Trigonal Li2Cr2Al2O7 from first principles

The starting structure is that of Na2Al2B2O7 (P-31c), with Al replaced by Cr, Na replaced by Li, and B replaced by Al.

Method
VASP relaxed the atoms and the lattice in PBE+U, with PBE PAW potentials (Li_sv, O, Al, Cr_pv), a 520 eV cutoff, Gaussian smearing of 0.05 eV, U = 3.7 eV on Cr d and 5×5×2 k-points along the computed cell's own vectors. r2SCAN was run once at that geometry, with no U, from the same starting spins. Its potential for Cr has the 3p shell in the core. The spins are collinear and spin–orbit coupling is left out, so no moment has an orbital part. An atom's moment is the part within a sphere round it, so the atoms' moments needn't add up to the cell's. In a test, such moments on V to Ni lay typically 0.2 to 0.4 μB from measured ordered moments. In a test, a search of spin orders like the one below ended with antiparallel spins for three in four known antiferromagnets, and with parallel ones for seven in eight ferromagnets.

Computing times, on virtual CPUs of a shared server
Method | k-points | Work | Runs | Total CPU time
PBE+U (VASP) | 5×5×2 | 1 cell of 26 atoms, relaxed | 6 | 73 min
r2SCAN (VASP) | 5×5×2 | 1 cell of 26 atoms, fixed geometry | 1 | 35 min
A total includes any relaxation, mostly from another method's geometry, and further runs for band edges, spin states, other properties or references, whose cells and meshes can differ.

A machine-learned potential finds that the relaxed structure, once disturbed, distorts and gains about 171 meV per atom or more. The atoms moved far, or the cell changed much in shape, as it relaxed. So its bonds may not be those of the starting structure. The PBE+U formation energy is against the pure elements, each relaxed by the same method but with no U on Cr. It includes the fitted corrections of Wang et al. (2021) that the Materials Project uses: −0.687 eV for each O and −1.999 eV for each Cr. In a test on known compounds, such values lay typically 0.05 eV per atom from measured enthalpies, and over 0.18 in one case of ten. It doesn't show whether the crystal is stable against other compounds.

Results
Property | Method and value
Net spin moment of the 26-atom cell | PBE+U gives 0.00 μB, r2SCAN gives 0.00 μB
Formation energy | PBE+U gives −2.313 eV/atom
Volume | PBE+U gives 13.55 Å³ per atom

In PBE+U the state given has antiparallel spins that cancel, and a gap at the computed k-points. Its spins started with sizes of 4 μB on Cr. The crystal was first relaxed from a start with parallel spins, and two other patterns of signs were then tried at that geometry. The lower lay 8 meV per atom of Cr below the first state, so it was relaxed in its turn and is the one given. The first had parallel spins, with a net moment of 12.00 μB for this cell. So small a difference leaves the true order open. The relaxation kept the symmetry of the atoms and their starting spins. Any distortions of under 0.02 Å were then averaged out.

Structure
The crystal is trigonal (P-31c). Its 26-atom cell in POSCAR format:
Li2Cr2Al2O7
1.0
4.9578 0 0
-2.4789 4.2936 0
0 0 16.5542
Li O Al Cr
4 14 4 4
Direct
0 0 0.25
0 0 0.5
0 0 0
0 0 0.75
0.0208 0.6521 0.9341
0.3479 0.9792 0.5659
0.0208 0.3687 0.5659
0.3687 0.3479 0.4341
0.9792 0.6313 0.4341
0.6313 0.9792 0.9341
0.6521 0.6313 0.0659
0.9792 0.3479 0.0659
0.3687 0.0208 0.0659
0.6313 0.6521 0.5659
0.3479 0.3687 0.9341
0.6521 0.0208 0.4341
0.6667 0.3333 0.25
0.3333 0.6667 0.75
0.6667 0.3333 0.9793
0.3333 0.6667 0.4793
0.3333 0.6667 0.0207
0.6667 0.3333 0.5207
0.3333 0.6667 0.6344
0.6667 0.3333 0.1344
0.3333 0.6667 0.8656
0.6667 0.3333 0.3656

Spin moments in μB, in the same order of atoms:
PBE+U: 0.00 0.00 0.00 0.00 0.00 0.00 0.00 0.00 0.00 0.00 0.00 0.00 0.00 0.00 0.00 0.00 0.00 0.00 0.00 0.00 0.00 0.00 2.81 2.81 −2.81 −2.81
r2SCAN: 0.00 0.00 0.00 0.00 −0.02 0.02 0.02 −0.02 −0.02 −0.02 0.02 0.02 0.02 0.02 −0.02 −0.02 0.00 0.00 0.00 0.00 0.00 0.00 2.69 2.69 −2.69 −2.69